Relaxed structures: Hg5In2Te8

In Hg5In2Te8, one Hg atom in 10 (site 1 of 2) was replaced by Ga, Ag or Tl. All runs used one cell of 30 atoms, in which the atoms and the lattice relaxed.

Hg5In2Te8 (I-4m2), relaxed in PBEsol (VASP):
{"group": "I-4m2", "cell": {"a": 9.132, "c": 12.442}, "sites": [["Hg", "2d", 0, 0.5, 0.75], ["Hg", "8g", 0.2264, 0.2264, 0], ["In", "4e", 0, 0, 0.2484], ["Te", "8i", 0, 0.2506, 0.6168], ["Te", "8i", 0, 0.2723, 0.1452]]}

Ga substituting for Hg (site 1 of 2) in Hg5In2Te8 (I-4m2), 1 in 10, relaxed in PBEsol (VASP):
{"group": "P-4m2", "cell": {"a": 9.128, "c": 12.411}, "sites": [["Ga", "1c", 0.5, 0.5, 0.5], ["Hg", "1a", 0, 0, 0], ["Hg", "8l", 0.2251, 0.2756, 0.2502], ["In", "2g", 0, 0.5, 0.0001], ["In", "2g", 0, 0.5, 0.4985], ["Te", "4j", 0, 0.2264, 0.3958], ["Te", "4j", 0, 0.2497, 0.8644], ["Te", "4k", 0.264, 0.5, 0.627], ["Te", "4k", 0.2731, 0.5, 0.1038]]}

Ag substituting for Hg (site 1 of 2) in Hg5In2Te8 (I-4m2), 1 in 10, relaxed in PBEsol (VASP):
{"group": "P-4m2", "cell": {"a": 9.088, "c": 12.457}, "sites": [["Ag", "1c", 0.5, 0.5, 0.5], ["Hg", "1a", 0, 0, 0], ["Hg", "8l", 0.2324, 0.2725, 0.2524], ["In", "2g", 0, 0.5, 0.0037], ["In", "2g", 0, 0.5, 0.4996], ["Te", "4j", 0, 0.228, 0.3938], ["Te", "4j", 0, 0.2502, 0.8676], ["Te", "4k", 0.2567, 0.5, 0.6273], ["Te", "4k", 0.2732, 0.5, 0.1062]]}

Tl substituting for Hg (site 1 of 2) in Hg5In2Te8 (I-4m2), 1 in 10, relaxed in PBEsol (VASP):
{"group": "P-4m2", "cell": {"a": 9.212, "c": 12.404}, "sites": [["Hg", "1a", 0, 0, 0], ["Hg", "8l", 0.2236, 0.2726, 0.2481], ["In", "2g", 0, 0.5, 0.001], ["In", "2g", 0, 0.5, 0.4978], ["Te", "4j", 0, 0.2289, 0.3954], ["Te", "4j", 0, 0.2492, 0.8673], ["Te", "4k", 0.2404, 0.5, 0.6401], ["Te", "4k", 0.2706, 0.5, 0.1048], ["Tl", "1c", 0.5, 0.5, 0.5]]}
